Trigonal KTlTeCl6 from first principles

This crystal was modelled from Tl2TeCl6 (Fm-3m) by making a 2 + 2 superlattice of Tl and K (111) planes.

We optimised the atoms and lattice with plane-wave LDA in GPAW, keeping the symmetry. We then ran the hybrid HSE06 (VASP) on the result. For comparison we relaxed it with the machine-learned potential PET-OMat-S.

Computing times, on virtual CPUs of a shared server
Method | k-points | One run
LDA (GPAW) | 3×3×3 | 7.1 min on 2 CPUs
r2SCAN (VASP) | 3×3×3 | not given
HSE06 (VASP) | 2×2×2 | not given
PET-OMat-S | n/a | under 1 s on 1 CPU
One run is the wall time to compute the 18-atom cell from scratch, at fixed geometry with those k-points, plus any analysis of its bands, orbitals and charges, which differs between methods.

A machine-learned potential finds that this structure, once disturbed, distorts and gains at least 16 meV per atom. Spin-orbit coupling is left out of the properties listed below, though the crystal holds Te and Tl.

Method | Band gap (eV) | Formation energy (eV/atom) | Volume per atom (Å³) | Harmonic-mean hole mass (m_e)
LDA | 2.12 | −1.207 | 25.59 | 1.96
HSE06 | 3.06 | n/a | n/a | n/a
PET-OMat-S | n/a | −1.227 | 31.12 | n/a

In LDA the gap is direct in this ordered cell; the valence edge is mainly Cl p; the conduction edge is mainly Te p and Cl p.

At 0 K, LDA finds it unstable, with imaginary vibration at the zone centre (down to 51i cm⁻¹).

The crystal is trigonal (R-3m). Its primitive cell in extended XYZ format, in Å:
18
Lattice="3.4394 -5.9572 0 -6.8788 0 0 -3.4394 1.9857 -11.2391" pbc="T T T"
Cl -1.668 -0.963 -7.066
Cl -1.668 -4.935 -1.449
Cl -8.547 0.963 -9.791
Cl -1.668 -3.008 -4.173
Cl -5.21 -0.963 -7.066
Cl 1.668 -4.935 -1.449
Cl -5.211 0.963 -9.791
Cl -5.21 -3.008 -4.173
Cl -3.439 -4.031 -7.066
Cl 0 -2.045 -1.449
Cl -6.879 -1.926 -9.791
Cl -3.439 0.059 -4.173
Te 0 0 0
Te -3.439 -1.986 -5.62
K 0 -3.971 -7.037
K -6.879 0 -4.202
Tl -3.439 -1.986 -1.401
Tl -3.439 -1.986 -9.838